Relaxed structures: AcOCl

Films of AcOCl with (100) faces were cut to different thicknesses. Each has the bulk's composition, and bare surfaces. The in-plane lattice was held at the bulk's, and all atoms relaxed.

AcOCl (P4/nmm), relaxed in HSE06 (VASP):
{"group": "P4/nmm", "origin": 2, "cell": {"a": 4.248, "c": 7.127}, "sites": [["Ac", "2c", 0.25, 0.25, 0.8235], ["Cl", "2c", 0.25, 0.25, 0.3687], ["O", "2a", 0.25, 0.75, 0]]}

AcOCl (P4/nmm), relaxed in PBEsol (VASP):
{"group": "P4/nmm", "origin": 2, "cell": {"a": 4.209, "c": 7.034}, "sites": [["Ac", "2c", 0.25, 0.25, 0.8204], ["Cl", "2c", 0.25, 0.25, 0.3687], ["O", "2a", 0.25, 0.75, 0]]}

The (100) surface of AcOCl (P4/nmm), 4.2 Å film, relaxed in HSE06 (VASP):
6
Lattice="4.249 0 0 0 7.1311 0 0 0 15.1047" pbc="T T F"
Cl 0 2.974 5.888
O 2.124 6.47 6.807
Ac 0 5.601 7.454
Ac 2.124 1.53 7.651
O 0 0.661 8.298
Cl 2.124 4.157 9.217

The (100) surface of AcOCl (P4/nmm), 4.2 Å film, relaxed in PBEsol (VASP):
6
Lattice="4.2093 0 0 0 7.0343 0 0 0 15.1047" pbc="T T F"
Cl 0 2.797 5.996
O 2.105 6.474 6.702
Ac 0 5.537 7.273
Ac 2.105 1.498 7.831
O 0 0.561 8.402
Cl 2.105 4.238 9.108

The (100) surface of AcOCl (P4/nmm), 4.2 Å film, relaxed in r2SCAN (VASP):
6
Lattice="4.2567 0 0 0 7.1336 0 0 0 15.1047" pbc="T T F"
Cl 0 2.849 5.983
O 2.128 6.565 6.707
Ac 0 5.627 7.267
Ac 2.128 1.506 7.837
O 0 0.569 8.398
Cl 2.128 4.285 9.121

The (100) surface of AcOCl (P4/nmm), 6.3 Å film, relaxed in HSE06 (VASP):
9
Lattice="4.249 0 0 0 7.1311 0 0 0 17.2093" pbc="T T F"
Cl 0 2.764 6.499
Ac 0 5.893 6.617
O 2.124 6.909 6.572
O 0 0.03 8.605
Ac 2.124 1.327 8.605
Cl 2.124 4.514 8.605
Ac 0 5.893 10.592
O 2.124 6.909 10.638
Cl 0 2.764 10.71

The (100) surface of AcOCl (P4/nmm), 6.3 Å film, relaxed in PBEsol (VASP):
9
Lattice="4.2093 0 0 0 7.0343 0 0 0 17.2093" pbc="T T F"
Cl 0 2.705 6.562
Ac 0 5.8 6.629
O 2.105 6.833 6.574
O 0 0.019 8.605
Ac 2.105 1.334 8.605
Cl 2.105 4.472 8.605
Cl 0 2.705 10.647
Ac 0 5.8 10.58
O 2.105 6.833 10.635

The (100) surface of AcOCl (P4/nmm), 6.3 Å film, relaxed in r2SCAN (VASP):
9
Lattice="4.2567 0 0 0 7.1336 0 0 0 17.2093" pbc="T T F"
Cl 0 2.738 6.515
Ac 0 5.901 6.606
O 2.128 6.922 6.559
O 0 0.024 8.605
Ac 2.128 1.344 8.605
Cl 2.128 4.528 8.605
Ac 0 5.901 10.603
Cl 0 2.738 10.694
O 2.128 6.922 10.651

The (100) surface of AcOCl (P4/nmm), 8.4 Å film, relaxed in HSE06 (VASP):
12
Lattice="4.249 0 0 0 7.1311 0 0 0 19.314" pbc="T T F"
Cl 0 2.592 6.438
O 2.124 6.692 6.558
Ac 0 5.647 6.743
Ac 2.124 1.178 8.403
O 0 7.052 8.618
Cl 2.124 4.439 8.742
Cl 0 2.693 10.572
O 2.124 0.079 10.696
Ac 0 5.953 10.911
Ac 2.124 1.484 12.571
O 0 0.439 12.756
Cl 2.124 4.539 12.876

The (100) surface of AcOCl (P4/nmm), 8.4 Å film, relaxed in PBEsol (VASP):
12
Lattice="4.2093 0 0 0 7.0343 0 0 0 19.314" pbc="T T F"
Cl 0 2.548 6.491
O 2.105 6.626 6.571
Ac 0 5.571 6.756
Ac 2.105 1.194 8.425
O 0 6.956 8.63
Cl 2.105 4.388 8.752
Cl 0 2.646 10.562
O 2.105 0.078 10.684
Ac 0 5.84 10.889
Ac 2.105 1.463 12.558
O 0 0.408 12.743
Cl 2.105 4.487 12.823

The (100) surface of AcOCl (P4/nmm), 8.4 Å film, relaxed in r2SCAN (VASP):
12
Lattice="4.2567 0 0 0 7.1336 0 0 0 19.314" pbc="T T F"
Cl 0 2.594 6.446
O 2.128 6.72 6.544
Ac 0 5.671 6.722
Ac 2.128 1.201 8.412
O 0 7.059 8.614
Cl 2.128 4.457 8.743
Cl 0 2.677 10.571
O 2.128 0.074 10.7
Ac 0 5.933 10.902
Ac 2.128 1.463 12.592
O 0 0.414 12.77
Cl 2.128 4.54 12.868

The (100) surface of AcOCl (P4/nmm), 10.5 Å film, relaxed in HSE06 (VASP):
15
Lattice="4.249 0 0 0 7.1311 0 0 0 21.4187" pbc="T T F"
Cl 0 2.75 6.465
O 2.124 6.85 6.54
Ac 0 5.829 6.65
Ac 2.124 1.309 8.491
O 0 0.036 8.568
Cl 2.124 4.52 8.7
O 2.124 0.086 10.709
Cl 0 2.633 10.709
Ac 0 5.96 10.709
Cl 2.124 4.52 12.719
O 0 0.036 12.85
Ac 2.124 1.309 12.928
Ac 0 5.829 14.769
O 2.124 6.85 14.879
Cl 0 2.75 14.953

The (100) surface of AcOCl (P4/nmm), 10.5 Å film, relaxed in PBEsol (VASP):
15
Lattice="4.2093 0 0 0 7.0343 0 0 0 21.4187" pbc="T T F"
Cl 0 2.691 6.534
O 2.105 6.775 6.564
Ac 0 5.739 6.678
Ac 2.105 1.313 8.515
O 0 0.03 8.59
Cl 2.105 4.466 8.708
O 2.105 0.085 10.709
Cl 0 2.607 10.709
Ac 0 5.85 10.709
Cl 2.105 4.466 12.711
O 0 0.03 12.829
Ac 2.105 1.313 12.903
Ac 0 5.739 14.741
Cl 0 2.691 14.885
O 2.105 6.775 14.855

The (100) surface of AcOCl (P4/nmm), 10.5 Å film, relaxed in r2SCAN (VASP):
15
Lattice="4.2567 0 0 0 7.1336 0 0 0 21.4187" pbc="T T F"
Cl 0 2.731 6.47
O 2.128 6.862 6.524
Ac 0 5.836 6.632
Ac 2.128 1.32 8.489
O 0 0.033 8.563
Cl 2.128 4.527 8.692
O 2.128 0.086 10.709
Cl 0 2.63 10.709
Ac 0 5.951 10.709
Cl 2.128 4.527 12.727
O 0 0.033 12.856
Ac 2.128 1.32 12.929
Ac 0 5.836 14.786
Cl 0 2.731 14.949
O 2.128 6.862 14.894
